Relaxed structures: OsOCl2

In OsOCl2, every Cl atom was replaced by Br or I. Each began in the structure of OsOCl2, and the atoms and the lattice relaxed within its symmetry.

OsOCl2 (Immm), relaxed in vdW-DF3-opt2 (Quantum ESPRESSO):
{"group": "Immm", "cell": {"a": 3.614, "b": 3.697, "c": 10.911}, "sites": [["Cl", "4j", 0, 0.5, 0.3557], ["O", "2d", 0, 0.5, 0], ["Os", "2a", 0, 0, 0]]}

OsOCl2 (Immm), relaxed in vdW-DF-cx (SIESTA):
{"group": "Immm", "cell": {"a": 3.597, "b": 3.695, "c": 10.681}, "sites": [["Cl", "4j", 0, 0.5, 0.3527], ["O", "2d", 0, 0.5, 0], ["Os", "2a", 0, 0, 0]]}

OsOBr2 (Immm), relaxed in r2SCAN+D3(BJ) (our DFT code):
{"group": "Immm", "cell": {"a": 3.698, "b": 3.768, "c": 12.023}, "sites": [["Br", "4j", 0, 0.5, 0.141], ["O", "2b", 0, 0.5, 0.5], ["Os", "2a", 0, 0, 0]]}

OsOBr2 (Immm), relaxed in rVV10 (our DFT code):
{"group": "Immm", "cell": {"a": 3.746, "b": 3.853, "c": 11.828}, "sites": [["Br", "4j", 0, 0.5, 0.1456], ["O", "2b", 0, 0.5, 0.5], ["Os", "2a", 0, 0, 0]]}

OsOBr2 (Immm), relaxed in vdW-DF3-opt2 (Quantum ESPRESSO):
{"group": "Immm", "cell": {"a": 3.709, "b": 3.801, "c": 11.767}, "sites": [["Br", "4j", 0, 0.5, 0.1439], ["O", "2b", 0, 0.5, 0.5], ["Os", "2a", 0, 0, 0]]}

OsOBr2 (Immm), relaxed in HSE06+D3(BJ) (our DFT code):
{"group": "Immm", "cell": {"a": 3.671, "b": 3.739, "c": 11.763}, "sites": [["Br", "4j", 0, 0.5, 0.1428], ["O", "2b", 0, 0.5, 0.5], ["Os", "2a", 0, 0, 0]]}

OsOBr2 (Immm), relaxed in vdW-DF-cx (SIESTA):
{"group": "Immm", "cell": {"a": 3.704, "b": 3.787, "c": 11.496}, "sites": [["Br", "4j", 0, 0.5, 0.1472], ["O", "2b", 0, 0.5, 0.5], ["Os", "2a", 0, 0, 0]]}

OsOI2 (Immm), relaxed in r2SCAN+D3(BJ) (our DFT code):
{"group": "Immm", "cell": {"a": 3.744, "b": 4.03, "c": 13.093}, "sites": [["I", "4j", 0, 0.5, 0.1395], ["O", "2b", 0, 0.5, 0.5], ["Os", "2a", 0, 0, 0]]}

OsOI2 (Immm), relaxed in rVV10 (our DFT code):
{"group": "Immm", "cell": {"a": 3.791, "b": 4.119, "c": 12.916}, "sites": [["I", "4j", 0, 0.5, 0.1436], ["O", "2b", 0, 0.5, 0.5], ["Os", "2a", 0, 0, 0]]}

OsOI2 (Immm), relaxed in vdW-DF3-opt2 (Quantum ESPRESSO):
{"group": "Immm", "cell": {"a": 3.751, "b": 4.074, "c": 12.703}, "sites": [["I", "4j", 0, 0.5, 0.1436], ["O", "2b", 0, 0.5, 0.5], ["Os", "2a", 0, 0, 0]]}

OsOI2 (Immm), relaxed in HSE06+D3(BJ) (our DFT code):
{"group": "Immm", "cell": {"a": 3.709, "b": 4.0, "c": 12.511}, "sites": [["I", "4j", 0, 0.5, 0.1438], ["O", "2b", 0, 0.5, 0.5], ["Os", "2a", 0, 0, 0]]}

OsOI2 (Immm), relaxed in vdW-DF-cx (SIESTA):
{"group": "Immm", "cell": {"a": 3.742, "b": 4.058, "c": 12.55}, "sites": [["I", "4j", 0, 0.5, 0.146], ["O", "2b", 0, 0.5, 0.5], ["Os", "2a", 0, 0, 0]]}

OsOBr2 (Immm), held on the lattice of OsOCl2, relaxed in r2SCAN+D3(BJ) (our DFT code):
{"group": "Immm", "cell": {"a": 3.591, "b": 3.686, "c": 11.127}, "sites": [["Br", "4j", 0, 0.5, 0.3456], ["O", "2d", 0, 0.5, 0], ["Os", "2a", 0, 0, 0]]}

OsOBr2 (Immm), held on the lattice of OsOCl2, relaxed in rVV10 (our DFT code):
{"group": "Immm", "cell": {"a": 3.662, "b": 3.735, "c": 10.953}, "sites": [["Br", "4j", 0, 0.5, 0.3416], ["O", "2d", 0, 0.5, 0], ["Os", "2a", 0, 0, 0]]}

OsOBr2 (Immm), held on the lattice of OsOCl2, relaxed in vdW-DF3-opt2 (Quantum ESPRESSO):
{"group": "Immm", "cell": {"a": 3.614, "b": 3.697, "c": 10.911}, "sites": [["Br", "4j", 0, 0.5, 0.3427], ["O", "2d", 0, 0.5, 0], ["Os", "2a", 0, 0, 0]]}

OsOBr2 (Immm), held on the lattice of OsOCl2, relaxed in HSE06+D3(BJ) (our DFT code):
{"group": "Immm", "cell": {"a": 3.565, "b": 3.661, "c": 11.014}, "sites": [["Br", "4j", 0, 0.5, 0.3451], ["O", "2d", 0, 0.5, 0], ["Os", "2a", 0, 0, 0]]}

OsOBr2 (Immm), held on the lattice of OsOCl2, relaxed in vdW-DF-cx (SIESTA):
{"group": "Immm", "cell": {"a": 3.597, "b": 3.695, "c": 10.68}, "sites": [["Br", "4j", 0, 0.5, 0.34], ["O", "2d", 0, 0.5, 0], ["Os", "2a", 0, 0, 0]]}
